Relaxed structures: InGa3O6

The amount of Si in InGa3O6 was varied, by putting it in place of one Ga atom (site 2 of 3) in cells of 40 and 20 atoms. In each cell the atoms and the lattice relaxed.

Si substituting for Ga (site 2 of 3) in InGa3O6 (Cm), 8.33% Si, relaxed in PBE:
40
Lattice="5.0475 1.5854 5.9167 -6.4169 4.7659 -0.0864 -1.3695 -6.3578 5.8372" pbc="T T T"
Ga -1.341 0.007 1.216
O -0.416 -1.6 1.574
O -0.426 1.618 1.577
Ga -4.859 3.118 1.7
O -2.864 -0.009 2.372
O -2.888 3.187 2.393
O -5.038 1.61 3.141
O 1.312 -0.015 3.548
In -2.947 -1.577 3.927
In -2.944 1.565 3.924
In -2.945 4.763 3.974
O -7.219 0.036 4.319
O -0.759 -1.411 4.45
O -0.753 1.397 4.443
Ga 0.133 3.124 4.646
Ga 0.144 -3.126 4.655
Si 0.12 -0.007 4.702
O -3.341 -3.158 5.276
O -3.425 -0.008 5.275
O -3.255 3.135 5.284
O 3.132 1.607 5.388
O 0.499 -0.006 6.331
O 0.494 -3.126 6.485
O -5.998 -1.589 6.478
O 0.48 3.128 6.476
Ga -2.768 -3.166 7.032
Ga -2.798 -0.012 7.017
Ga -2.73 3.159 7.044
O -1.798 -1.577 7.327
O -1.795 1.551 7.345
Ga 0.189 -4.7 7.616
Ga 0.173 1.571 7.638
Ga 0.167 -1.584 7.657
O -4.275 -0.027 8.225
O 2.19 -1.577 8.304
O 0.005 -0.007 9.014
O 0.017 -3.201 9.071
In 2.123 -3.178 9.858
O -2.173 -1.624 10.226
Ga -1.249 -0.004 10.505

Si substituting for Ga (site 2 of 3) in InGa3O6 (Cm), 16.7% Si, relaxed in PBE:
20
Lattice="-0.0184 -6.3721 0.0515 6.4431 1.6108 0.1056 -1.3512 -3.2372 5.8421" pbc="T T T"
O 1.872 -3.179 0.5
O 1.772 0.005 0.715
Ga 5.022 -1.56 1.313
Ga 5.091 -4.76 1.366
O 6.006 -3.133 1.694
O 6.025 0.001 1.68
Ga 1.556 -4.694 1.761
Ga 1.536 -1.582 1.876
O 3.524 -4.807 2.481
O 3.521 -1.586 2.495
O 1.379 -3.218 3.2
O 1.313 -6.511 3.567
In 3.519 -3.221 4.026
In 3.48 -6.366 4.104
O -0.758 -7.869 4.513
O -0.719 -5.024 4.455
Si 0.114 -6.453 4.72
Ga 0.152 -3.267 4.683
O 3.274 -7.998 5.427
O 3.056 -4.762 5.417
